Relaxed structures: PdTe2

In PdTe2, every Pd atom was replaced by Mo, Sn or Pt. Each began in the structure of PdTe2, and the atoms and the lattice relaxed within its symmetry.

PdTe2 (Pnnm), relaxed in r2SCAN (our DFT code):
{"group": "Pnnm", "cell": {"a": 5.529, "b": 6.762, "c": 4.156}, "sites": [["Pd", "2a", 0, 0, 0], ["Te", "4g", 0.2094, 0.3738, 0]]}

PdTe2 (Pnnm), relaxed in PBEsol (our DFT code):
{"group": "Pnnm", "cell": {"a": 5.44, "b": 6.654, "c": 4.131}, "sites": [["Pd", "2a", 0, 0, 0], ["Te", "4g", 0.2166, 0.3692, 0]]}

PdTe2 (Pnnm), relaxed in optPBE-vdW (VASP):
{"group": "Pnnm", "cell": {"a": 5.578, "b": 6.846, "c": 4.201}, "sites": [["Pd", "2a", 0, 0, 0], ["Te", "4g", 0.2125, 0.3721, 0]]}

PdTe2 (Pnnm), relaxed in r2SCAN+SOC (our DFT code):
{"group": "Pnnm", "cell": {"a": 5.538, "b": 6.768, "c": 4.152}, "sites": [["Pd", "2a", 0, 0, 0], ["Te", "4g", 0.2104, 0.3733, 0]]}

PdTe2 (Pnnm), relaxed in HSE06 (our DFT code) (doubtful: it relaxed to a cell whose proportions differ from the given one's by over 8%):
{"group": "Pnnm", "cell": {"a": 5.304, "b": 7.152, "c": 4.083}, "sites": [["Pd", "2a", 0, 0, 0], ["Te", "4g", 0.2106, 0.3808, 0]]}

PdTe2 (Pnnm), relaxed in optB88-vdW (SIESTA):
{"group": "Pnnm", "cell": {"a": 5.649, "b": 6.845, "c": 4.199}, "sites": [["Pd", "2a", 0, 0, 0], ["Te", "4g", 0.2115, 0.3711, 0]]}

MoTe2 (Pnnm), relaxed in r2SCAN (our DFT code):
{"group": "Pnnm", "cell": {"a": 5.99, "b": 6.813, "c": 3.52}, "sites": [["Mo", "2a", 0, 0, 0], ["Te", "4g", 0.1958, 0.3549, 0]]}

MoTe2 (Pnnm), relaxed in optPBE-vdW (VASP):
{"group": "Pnnm", "cell": {"a": 6.077, "b": 6.883, "c": 3.538}, "sites": [["Mo", "2a", 0, 0, 0], ["Te", "4g", 0.1966, 0.3539, 0]]}

MoTe2 (Pnnm), relaxed in r2SCAN+SOC (our DFT code):
{"group": "Pnnm", "cell": {"a": 5.996, "b": 6.817, "c": 3.52}, "sites": [["Mo", "2a", 0, 0, 0], ["Te", "4g", 0.1963, 0.3547, 0]]}

MoTe2 (Pnnm), relaxed in HSE06 (our DFT code):
{"group": "Pnnm", "cell": {"a": 5.926, "b": 6.758, "c": 3.457}, "sites": [["Mo", "2a", 0, 0, 0], ["Te", "4g", 0.1917, 0.3561, 0]]}

MoTe2 (Pnnm), relaxed in optB88-vdW (SIESTA):
{"group": "Pnnm", "cell": {"a": 6.109, "b": 6.913, "c": 3.572}, "sites": [["Mo", "2a", 0, 0, 0], ["Te", "4g", 0.1978, 0.3541, 0]]}

SnTe2 (Pnnm), relaxed in r2SCAN (our DFT code):
{"group": "Pnnm", "cell": {"a": 6.009, "b": 7.982, "c": 4.527}, "sites": [["Sn", "2a", 0, 0, 0], ["Te", "4g", 0.1632, 0.3747, 0]]}

SnTe2 (Pnnm), relaxed in optPBE-vdW (VASP):
{"group": "Pnnm", "cell": {"a": 6.134, "b": 8.038, "c": 4.585}, "sites": [["Sn", "2a", 0, 0, 0], ["Te", "4g", 0.1651, 0.3765, 0]]}

SnTe2 (Pnnm), relaxed in r2SCAN+SOC (our DFT code):
{"group": "Pnnm", "cell": {"a": 6.022, "b": 7.977, "c": 4.511}, "sites": [["Sn", "2a", 0, 0, 0], ["Te", "4g", 0.1638, 0.3739, 0]]}

SnTe2 (Pnnm), relaxed in HSE06 (our DFT code):
{"group": "Pnnm", "cell": {"a": 6.046, "b": 7.927, "c": 4.587}, "sites": [["Sn", "2a", 0, 0, 0], ["Te", "4g", 0.1646, 0.3794, 0]]}

SnTe2 (Pnnm), relaxed in optB88-vdW (SIESTA):
{"group": "Pnnm", "cell": {"a": 6.065, "b": 8.09, "c": 4.552}, "sites": [["Sn", "2a", 0, 0, 0], ["Te", "4g", 0.1657, 0.3725, 0]]}

PtTe2 (Pnnm), relaxed in r2SCAN (our DFT code):
{"group": "Pnnm", "cell": {"a": 5.579, "b": 6.723, "c": 4.163}, "sites": [["Pt", "2a", 0, 0, 0], ["Te", "4g", 0.2332, 0.3616, 0]]}

PtTe2 (Pnnm), relaxed in PBEsol (our DFT code):
{"group": "Pnnm", "cell": {"a": 5.437, "b": 6.693, "c": 4.163}, "sites": [["Pt", "2a", 0, 0, 0], ["Te", "4g", 0.2312, 0.3608, 0]]}

PtTe2 (Pnnm), relaxed in optPBE-vdW (VASP):
{"group": "Pnnm", "cell": {"a": 5.618, "b": 6.842, "c": 4.207}, "sites": [["Pt", "2a", 0, 0, 0], ["Te", "4g", 0.2296, 0.3634, 0]]}

PtTe2 (Pnnm), relaxed in r2SCAN+SOC (our DFT code):
{"group": "Pnnm", "cell": {"a": 5.682, "b": 6.656, "c": 4.148}, "sites": [["Pt", "2a", 0, 0, 0], ["Te", "4g", 0.2359, 0.3625, 0]]}

PtTe2 (Pnnm), relaxed in HSE06 (our DFT code):
{"group": "Pnnm", "cell": {"a": 5.537, "b": 6.669, "c": 4.152}, "sites": [["Pt", "2a", 0, 0, 0], ["Te", "4g", 0.2306, 0.3647, 0]]}

PtTe2 (Pnnm), relaxed in optB88-vdW (SIESTA):
{"group": "Pnnm", "cell": {"a": 5.792, "b": 6.763, "c": 4.201}, "sites": [["Pt", "2a", 0, 0, 0], ["Te", "4g", 0.2243, 0.3683, 0]]}
